Relaxed structures: Mo2SSe3

Biaxial strain was applied to Mo2SSe3 in the (0001) plane. Positive strain is tensile. Indices refer to the conventional cell of the ordered crystal (P-3m1). The atoms and the rest of the lattice relaxed, so that the only stress is the imposed one.

Mo2SSe3 (P-3m1), -1.6% biaxial strain in the (0001) plane, relaxed in PBE+D3(BJ) (VASP):
{"group": "P-3m1", "cell": {"a": 3.192, "c": 25.308}, "sites": [["Mo", "2d", "1/3", "2/3", 0.382], ["Mo", "2d", "1/3", "2/3", 0.8729], ["S", "2d", "1/3", "2/3", 0.5573], ["Se", "2d", "1/3", "2/3", 0.0596], ["Se", "2d", "1/3", "2/3", 0.1946], ["Se", "2d", "1/3", "2/3", 0.6859]]}

Mo2SSe3 (P-3m1), -0.8% biaxial strain in the (0001) plane, relaxed in PBE+D3(BJ) (VASP):
{"group": "P-3m1", "cell": {"a": 3.218, "c": 25.225}, "sites": [["Mo", "2d", "1/3", "2/3", 0.3819], ["Mo", "2d", "1/3", "2/3", 0.8729], ["S", "2d", "1/3", "2/3", 0.5575], ["Se", "2d", "1/3", "2/3", 0.0598], ["Se", "2d", "1/3", "2/3", 0.1944], ["Se", "2d", "1/3", "2/3", 0.6858]]}

Mo2SSe3 (P-3m1), +0.8% biaxial strain in the (0001) plane, relaxed in PBE+D3(BJ) (VASP):
{"group": "P-3m1", "cell": {"a": 3.27, "c": 25.067}, "sites": [["Mo", "2d", "1/3", "2/3", 0.3818], ["Mo", "2d", "1/3", "2/3", 0.873], ["S", "2d", "1/3", "2/3", 0.5579], ["Se", "2d", "1/3", "2/3", 0.0601], ["Se", "2d", "1/3", "2/3", 0.194], ["Se", "2d", "1/3", "2/3", 0.6856]]}

Mo2SSe3 (P-3m1), +1.6% biaxial strain in the (0001) plane, relaxed in PBE+D3(BJ) (VASP):
{"group": "P-3m1", "cell": {"a": 3.296, "c": 24.989}, "sites": [["Mo", "2d", "1/3", "2/3", 0.3818], ["Mo", "2d", "1/3", "2/3", 0.873], ["S", "2d", "1/3", "2/3", 0.558], ["Se", "2d", "1/3", "2/3", 0.0602], ["Se", "2d", "1/3", "2/3", 0.1938], ["Se", "2d", "1/3", "2/3", 0.6855]]}

Mo2SSe3 (P-3m1), +1.6% biaxial strain in the (0001) plane, other dimensions held, relaxed in PBE+D3(BJ) (VASP):
{"group": "P-3m1", "cell": {"a": 3.296, "c": 25.143}, "sites": [["Mo", "2d", "1/3", "2/3", 0.3817], ["Mo", "2d", "1/3", "2/3", 0.873], ["S", "2d", "1/3", "2/3", 0.5585], ["Se", "2d", "1/3", "2/3", 0.0605], ["Se", "2d", "1/3", "2/3", 0.1934], ["Se", "2d", "1/3", "2/3", 0.6852]]}
